W2CrMoO12 (Amm2)

W2CrMoO12 was built from WMoO6 (Pmm2; itself made from WO3 by substitution) by replacing 50% of the Mo by Cr in an ordered pattern.

Method
Structure relaxed by PBEsol in the program VASP. Also run on that structure: PBE+U (GPAW; U = 3.7 eV on Cr 3d). Relaxed separately: local-orbital LDA+U (SIESTA; U = 3.5 eV on Cr 3d).

Computing times, on virtual CPUs of a shared server
Method | k-points | One run
PBEsol (VASP) | 5×5×4 | not given
PBE+U (GPAW) | 5×5×4 | 3.8 min on 8 CPUs
LDA+U (SIESTA) | 5×5×4 | not given
One run is the wall time to compute the 16-atom cell from scratch, at fixed geometry with those k-points, plus any analysis of its bands, orbitals and charges, which differs between methods.

A machine-learned potential finds that this structure, once disturbed, distorts and gains at least 46 meV per atom. The properties listed below are for a state with no moment on Cr. Spin-orbit coupling is left out of the properties listed below, though the crystal holds W.

Properties
Property | Method and value
Band gap (eV) | PBE+U gives 0.35, LDA+U gives 0.28
Formation energy (eV/atom) | PBEsol gives −1.942
Volume per atom (Å³) | PBEsol gives 13.60, LDA+U gives 13.12

Stability
At 0 K, the machine-learned potential PET-MAD-S 1.6 finds it unstable, with imaginary vibration at the zone centre (down to 361i cm⁻¹).

Structure
The crystal is orthorhombic (Amm2). Its primitive cell in POSCAR format:
W2CrMoO12
1.0
-3.9711 0 3.7126
-3.9711 0 -3.7126
0 -7.3775 0
O Cr Mo W
12 1 1 2
Direct
0.2276 0.7508 0
0.7508 0.2276 0
0.7473 0.2538 0.5
0.2538 0.7473 0.5
0.7588 0.7588 0.5
0.2573 0.2573 0.5
0.7569 0.7569 0
0.2445 0.2445 0
0.0006 0.0006 0.7537
0.5079 0.5079 0.7562
0.0006 0.0006 0.2463
0.5079 0.5079 0.2438
0.9571 0.9571 0
0.4575 0.4575 0
0.5373 0.5373 0.5
0.0342 0.0342 0.5